Relaxed structures: Cs3ClBr2

In Cs3ClBr2, every Cs atom was replaced by Na, K, Rb or Tl. Each began in the structure of Cs3ClBr2, and the atoms and the lattice relaxed within its symmetry.

Cs3ClBr2 (P-3m1), relaxed in PBEsol+SOC (our DFT code):
{"group": "P-3m1", "cell": {"a": 5.011, "c": 12.302}, "sites": [["Br", "2d", "1/3", "2/3", 0.8282], ["Cl", "1b", 0, 0, 0.5], ["Cs", "1a", 0, 0, 0], ["Cs", "2d", "1/3", "2/3", 0.3436]]}

Cs3ClBr2 (P-3m1), relaxed in TM (VASP):
{"group": "P-3m1", "cell": {"a": 5.044, "c": 12.338}, "sites": [["Br", "2d", "1/3", "2/3", 0.8275], ["Cl", "1b", 0, 0, 0.5], ["Cs", "1a", 0, 0, 0], ["Cs", "2d", "1/3", "2/3", 0.3448]]}

Cs3ClBr2 (P-3m1), relaxed in LDA (SIESTA):
{"group": "P-3m1", "cell": {"a": 4.88, "c": 11.981}, "sites": [["Br", "2d", "1/3", "2/3", 0.8278], ["Cl", "1b", 0, 0, 0.5], ["Cs", "1a", 0, 0, 0], ["Cs", "2d", "1/3", "2/3", 0.3443]]}

Na3ClBr2 (P-3m1), relaxed in PBEsol+SOC (our DFT code):
{"group": "P-3m1", "cell": {"a": 4.115, "c": 10.088}, "sites": [["Br", "2d", "1/3", "2/3", 0.8277], ["Cl", "1b", 0, 0, 0.5], ["Na", "1a", 0, 0, 0], ["Na", "2d", "1/3", "2/3", 0.3447]]}

K3ClBr2 (P-3m1), relaxed in PBEsol+SOC (our DFT code):
{"group": "P-3m1", "cell": {"a": 4.556, "c": 11.184}, "sites": [["Br", "2d", "1/3", "2/3", 0.828], ["Cl", "1b", 0, 0, 0.5], ["K", "1a", 0, 0, 0], ["K", "2d", "1/3", "2/3", 0.3439]]}

K3ClBr2 (P-3m1), relaxed in TM (VASP):
{"group": "P-3m1", "cell": {"a": 4.547, "c": 11.145}, "sites": [["Br", "2d", "1/3", "2/3", 0.8277], ["Cl", "1b", 0, 0, 0.5], ["K", "1a", 0, 0, 0], ["K", "2d", "1/3", "2/3", 0.3443]]}

Rb3ClBr2 (P-3m1), relaxed in PBEsol+SOC (our DFT code):
{"group": "P-3m1", "cell": {"a": 4.764, "c": 11.696}, "sites": [["Br", "2d", "1/3", "2/3", 0.8281], ["Cl", "1b", 0, 0, 0.5], ["Rb", "1a", 0, 0, 0], ["Rb", "2d", "1/3", "2/3", 0.3437]]}

Rb3ClBr2 (P-3m1), relaxed in TM (VASP):
{"group": "P-3m1", "cell": {"a": 4.772, "c": 11.692}, "sites": [["Br", "2d", "1/3", "2/3", 0.8277], ["Cl", "1b", 0, 0, 0.5], ["Rb", "1a", 0, 0, 0], ["Rb", "2d", "1/3", "2/3", 0.3443]]}

Tl3ClBr2 (P-3m1), relaxed in PBEsol+SOC (our DFT code):
{"group": "P-3m1", "cell": {"a": 4.572, "c": 11.173}, "sites": [["Br", "2d", "1/3", "2/3", 0.8283], ["Cl", "1b", 0, 0, 0.5], ["Tl", "1a", 0, 0, 0], ["Tl", "2d", "1/3", "2/3", 0.3436]]}

Tl3ClBr2 (P-3m1), relaxed in TM (VASP):
{"group": "P-3m1", "cell": {"a": 4.639, "c": 11.191}, "sites": [["Br", "2d", "1/3", "2/3", 0.8269], ["Cl", "1b", 0, 0, 0.5], ["Tl", "1a", 0, 0, 0], ["Tl", "2d", "1/3", "2/3", 0.3461]]}

Rb3ClBr2 (P-3m1), held on the lattice of Cs3ClBr2, relaxed in PBEsol+SOC (our DFT code):
{"group": "P-3m1", "cell": {"a": 5.012, "c": 12.303}, "sites": [["Br", "2d", "1/3", "2/3", 0.8289], ["Cl", "1b", 0, 0, 0.5], ["Rb", "1a", 0, 0, 0], ["Rb", "2d", "1/3", "2/3", 0.3422]]}

Rb3ClBr2 (P-3m1), held on the lattice of Cs3ClBr2, relaxed in TM (VASP):
{"group": "P-3m1", "cell": {"a": 5.044, "c": 12.341}, "sites": [["Br", "2d", "1/3", "2/3", 0.8286], ["Cl", "1b", 0, 0, 0.5], ["Rb", "1a", 0, 0, 0], ["Rb", "2d", "1/3", "2/3", 0.3427]]}
